Relaxed structures: Cd3Hg3SeTe5

The amount of S in Cd3Hg3SeTe5 was varied, by putting it in place of one Te atom (site 4 of 5) in cells of 24 and 12 atoms. In each cell the atoms and the lattice relaxed.

Cd3Hg3SeTe5 (Cm), relaxed in r2SCAN (VASP):
{"group": "Cm", "cell": {"a": 23.844, "b": 4.613, "c": 7.95, "beta": 109.29}, "sites": [["Cd", "2a", 0.163, 0, 0.4821], ["Cd", "2a", 0.3322, 0, 0.9982], ["Cd", "2a", 0.3344, 0.5, 0.5064], ["Hg", "2a", 0.0067, 0, 0.0094], ["Hg", "2a", 0.1645, 0.5, 0.0048], ["Hg", "2a", 0.4991, 0, 0.4969], ["Se", "2a", 0.1263, 0, 0.1249], ["Te", "2a", 0.1248, 0.5, 0.6241], ["Te", "2a", 0.2894, 0, 0.622], ["Te", "2a", 0.2911, 0.5, 0.1289], ["Te", "2a", 0.459, 0, 0.1217], ["Te", "2a", 0.4596, 0.5, 0.6308]]}

Cd3Hg3SeTe5 (Cm), relaxed in PBEsol (VASP):
{"group": "Cm", "cell": {"a": 23.622, "b": 4.569, "c": 7.879, "beta": 109.27}, "sites": [["Cd", "2a", 0.1656, 0, 0.4942], ["Cd", "2a", 0.1677, 0.5, 0.0018], ["Cd", "2a", 0.3369, 0.5, 0.518], ["Hg", "2a", 0.0006, 0.5, 0.5025], ["Hg", "2a", 0.3357, 0, 0.9942], ["Hg", "2a", 0.4937, 0.5, 0.991], ["Se", "2a", 0.3739, 0.5, 0.8758], ["Te", "2a", 0.0404, 0, 0.3695], ["Te", "2a", 0.041, 0.5, 0.878], ["Te", "2a", 0.2089, 0, 0.8713], ["Te", "2a", 0.2106, 0.5, 0.378], ["Te", "2a", 0.3749, 0, 0.3756]]}

Cd3Hg3SeTe5 (Cm), relaxed in TM (VASP):
{"group": "Cm", "cell": {"a": 23.646, "b": 4.582, "c": 7.879, "beta": 109.14}, "sites": [["Cd", "2a", 0.1651, 0, 0.4898], ["Cd", "2a", 0.1682, 0.5, 0.0021], ["Cd", "2a", 0.3379, 0.5, 0.5186], ["Hg", "2a", 0.0028, 0.5, 0.5067], ["Hg", "2a", 0.3348, 0, 0.998], ["Hg", "2a", 0.4914, 0.5, 0.986], ["Se", "2a", 0.3723, 0.5, 0.8762], ["Te", "2a", 0.0401, 0, 0.3664], ["Te", "2a", 0.0414, 0.5, 0.8815], ["Te", "2a", 0.2082, 0, 0.8684], ["Te", "2a", 0.2115, 0.5, 0.3782], ["Te", "2a", 0.3763, 0, 0.3781]]}

S substituting for Te (site 4 of 5) in Cd3Hg3SeTe5 (Cm), 10% S, relaxed in r2SCAN (VASP):
24
Lattice="-2.6342 4.5653 7.4338 -2.6368 -4.5673 7.4341 9.1929 -2.2808 7.4231" pbc="T T T"
Te -0.913 0.054 5.334
Cd 1.742 0.153 6.332
Hg 8.983 -2.285 7.387
Te 2.233 -2.286 7.727
Cd 4.927 -2.311 8.604
Te -2.2 -2.288 8.933
Te -2.142 2.284 8.931
Cd 0.59 2.283 9.767
Cd 0.479 -2.285 9.917
Te 5.204 0.027 10.172
Hg -3.76 2.277 11.224
Te 0.846 -4.587 11.497
Te 0.841 0.019 11.492
Hg 3.543 -4.532 12.363
Hg 3.511 -0.016 12.445
Te -3.509 -0.045 12.782
Cd -0.869 -0.159 13.77
Se 3.815 -2.288 13.925
Se 3.874 2.293 13.882
Hg 6.326 -2.282 14.843
S -0.416 -2.286 15.184
Cd 2.061 -2.267 15.973
Te 2.711 -0.042 17.633
Hg 5.233 -4.54 18.524

S substituting for Te (site 4 of 5) in Cd3Hg3SeTe5 (Cm), 10% S, relaxed in PBEsol (VASP):
24
Lattice="-2.609 4.5162 7.3743 -2.6108 -4.5209 7.3765 9.1217 -2.2593 7.3715" pbc="T T T"
Te -0.898 0.046 5.287
Cd 1.736 0.151 6.272
Hg 8.935 -2.263 7.339
Te 2.22 -2.262 7.663
Cd 4.886 -2.287 8.544
Te -2.174 -2.262 8.872
Te -2.117 2.257 8.867
Cd 0.592 2.259 9.685
Cd 0.482 -2.262 9.837
Te 5.163 0.027 10.1
Hg -3.767 2.248 11.113
Te 0.85 -4.542 11.404
Te 0.842 0.019 11.399
Hg 3.513 -4.498 12.31
Hg 3.484 -0.016 12.361
Te -3.468 -0.042 12.677
Cd -0.849 -0.162 13.658
Se 3.802 -2.265 13.823
Se 3.86 2.263 13.787
Hg 6.297 -2.259 14.728
S -0.402 -2.266 15.062
Cd 2.053 -2.248 15.847
Te 2.677 -0.045 17.505
Hg 5.19 -4.501 18.392

S substituting for Te (site 4 of 5) in Cd3Hg3SeTe5 (Cm), 20% S, relaxed in r2SCAN (VASP):
12
Lattice="0 -4.5305 0 -2.6248 0 7.3518 -9.1099 -2.2651 -7.3247" pbc="T T T"
Te -8.622 -4.529 -5.851
Hg -10.258 -4.531 -3.601
Te -5.679 -2.266 -3.33
Te -9.988 -2.265 -1.969
Se -2.756 -4.531 -0.953
Cd -7.335 -2.266 -0.977
Hg -0.309 -4.529 0.005
S -6.915 -4.531 0.307
Cd -4.466 -4.53 1.121
Cd -8.51 -4.531 2.327
Te -3.857 -2.265 2.704
Hg -5.612 -2.266 4.88

S substituting for Te (site 4 of 5) in Cd3Hg3SeTe5 (Cm), 20% S, relaxed in PBEsol (VASP):
12
Lattice="0.0001 -4.4862 0 -2.6007 0.0001 7.2947 -9.0305 -2.2429 -7.2693" pbc="T T T"
Te -8.541 -4.485 -5.801
Hg -10.205 -4.485 -3.592
Te -5.63 -2.246 -3.311
Te -9.894 -2.242 -1.969
Cd -7.266 -2.245 -0.976
Se -2.718 -4.485 -0.933
Hg -0.272 -4.485 -0.006
S -6.851 -4.488 0.298
Cd -4.427 -4.484 1.114
Cd -8.43 -4.489 2.301
Te -3.841 -2.241 2.694
Hg -5.576 -2.242 4.874

S substituting for Te (site 4 of 5) in Cd3Hg3SeTe5 (Cm), 20% S, relaxed in TM (VASP):
12
Lattice="0.0001 -4.5019 0.0002 -2.6236 -0.0002 7.2463 -9.033 -2.2503 -7.1935" pbc="T T T"
Te -8.555 -4.501 -5.777
Hg -9.935 -4.503 -3.393
Te -5.669 -2.253 -3.284
Te -9.976 -2.252 -1.775
Se -2.861 -4.5 -1.046
Cd -7.299 -2.252 -0.931
Hg -0.562 -4.502 0.115
S -6.849 -4.502 0.311
Cd -4.428 -4.499 1.136
Cd -8.446 -4.504 2.287
Te -3.669 -2.249 2.634
Hg -5.549 -2.248 4.634
